Relaxed structures: SrLa2SnO6

Hydrostatic pressure was applied to SrLa2SnO6. The atoms and the lattice relaxed at each pressure.

SrLa2SnO6 (P21/c), at 1.5 GPa, relaxed in PBEsol (GPAW):
{"group": "P2_1/c", "cell": {"a": 9.043, "b": 5.633, "c": 5.978, "beta": 91.02}, "sites": [["La", "4e", 0.2332, 0.0372, 0.9451], ["O", "4e", 0.0545, 0.2062, 0.2095], ["O", "4e", 0.2112, 0.6189, 0.0432], ["O", "4e", 0.3815, 0.2026, 0.2057], ["Sn", "2c", 0, 0, 0.5], ["Sr", "2d", 0.5, 0, 0.5]]}

SrLa2SnO6 (P21/c), at 3 GPa, relaxed in PBEsol (GPAW):
{"group": "P2_1/c", "cell": {"a": 8.948, "b": 5.623, "c": 5.964, "beta": 90.82}, "sites": [["La", "4e", 0.2341, 0.0357, 0.944], ["O", "4e", 0.0536, 0.2055, 0.2086], ["O", "4e", 0.2131, 0.618, 0.0419], ["O", "4e", 0.3828, 0.2002, 0.204], ["Sn", "2c", 0, 0, 0.5], ["Sr", "2d", 0.5, 0, 0.5]]}

SrLa2SnO6 (P21/c), at 6 GPa, relaxed in PBEsol (GPAW):
{"group": "P2_1/c", "cell": {"a": 8.796, "b": 5.597, "c": 5.939, "beta": 90.44}, "sites": [["La", "4e", 0.2359, 0.0332, 0.9418], ["O", "4e", 0.0525, 0.2039, 0.207], ["O", "4e", 0.2161, 0.6164, 0.0397], ["O", "4e", 0.3856, 0.1953, 0.2006], ["Sn", "2c", 0, 0, 0.5], ["Sr", "2d", 0.5, 0, 0.5]]}
